Relaxed structures: NiCu6Zn

One point defect at a time was put into NiCu6Zn: Ni-on-Zn antisite; H interstitial. The perfect cell has 32 atoms. Its lattice was held, and the atoms relaxed.

A neutral Ni-on-Zn antisite in NiCu6Zn (P4/mmm), 32-atom cell, relaxed in r2SCAN:
{"group": "I4/mmm", "cell": {"a": 7.178, "c": 14.286}, "sites": [["Cu", "8f", 0.25, 0.25, 0.25], ["Cu", "8h", 0.2476, 0.2476, 0.5], ["Cu", "16n", 0, 0.2511, 0.3761], ["Cu", "16n", 0, 0.2547, 0.1246], ["Ni", "2b", 0, 0, 0.5], ["Ni", "4c", 0, 0.5, 0], ["Ni", "4d", 0, 0.5, 0.25], ["Zn", "2a", 0, 0, 0], ["Zn", "4e", 0, 0, 0.2497]]}

A neutral Ni-on-Zn antisite in NiCu6Zn (P4/mmm), 32-atom cell, relaxed in PBEsol:
{"group": "I4/mmm", "cell": {"a": 7.153, "c": 14.237}, "sites": [["Cu", "8f", 0.25, 0.25, 0.25], ["Cu", "8h", 0.2477, 0.2477, 0.5], ["Cu", "16n", 0, 0.251, 0.3761], ["Cu", "16n", 0, 0.2545, 0.1246], ["Ni", "2b", 0, 0, 0.5], ["Ni", "4c", 0, 0.5, 0], ["Ni", "4d", 0, 0.5, 0.25], ["Zn", "2a", 0, 0, 0], ["Zn", "4e", 0, 0, 0.2498]]}

A neutral H interstitial in NiCu6Zn (P4/mmm), 32-atom cell, relaxed in r2SCAN:
{"group": "Imm2", "cell": {"a": 7.178, "b": 14.286, "c": 7.178}, "sites": [["Cu", "4c", 0.2453, 0.5, 0.7452], ["Cu", "4c", 0.2473, 0.5, 0.2434], ["Cu", "4d", 0, 0.1263, 0.7475], ["Cu", "4d", 0, 0.1275, 0.2403], ["Cu", "4d", 0, 0.3745, 0.2393], ["Cu", "4d", 0, 0.3745, 0.7473], ["Cu", "8e", 0.2462, 0.3748, 0.9944], ["Cu", "8e", 0.248, 0.1256, 0.9921], ["Cu", "8e", 0.2498, 0.2504, 0.7433], ["H", "2a", 0, 0, 0.2042], ["Ni", "2a", 0, 0, 0.9858], ["Ni", "2b", 0, 0.5, 0.9933], ["Ni", "4d", 0, 0.2499, 0.9932], ["Zn", "2a", 0, 0, 0.505], ["Zn", "2b", 0, 0.5, 0.4932], ["Zn", "4d", 0, 0.2499, 0.4935]]}

A neutral H interstitial in NiCu6Zn (P4/mmm), 32-atom cell, relaxed in PBEsol:
{"group": "Imm2", "cell": {"a": 7.153, "b": 14.237, "c": 7.153}, "sites": [["Cu", "4c", 0.2454, 0.5, 0.745], ["Cu", "4c", 0.2474, 0.5, 0.2433], ["Cu", "4d", 0, 0.1263, 0.7473], ["Cu", "4d", 0, 0.1274, 0.2402], ["Cu", "4d", 0, 0.3745, 0.2394], ["Cu", "4d", 0, 0.3745, 0.7472], ["Cu", "8e", 0.2464, 0.3748, 0.9943], ["Cu", "8e", 0.2479, 0.1256, 0.9922], ["Cu", "8e", 0.2498, 0.2504, 0.7433], ["H", "2a", 0, 0, 0.2068], ["Ni", "2a", 0, 0, 0.9855], ["Ni", "2b", 0, 0.5, 0.9933], ["Ni", "4d", 0, 0.25, 0.9932], ["Zn", "2a", 0, 0, 0.5046], ["Zn", "2b", 0, 0.5, 0.493], ["Zn", "4d", 0, 0.25, 0.4934]]}
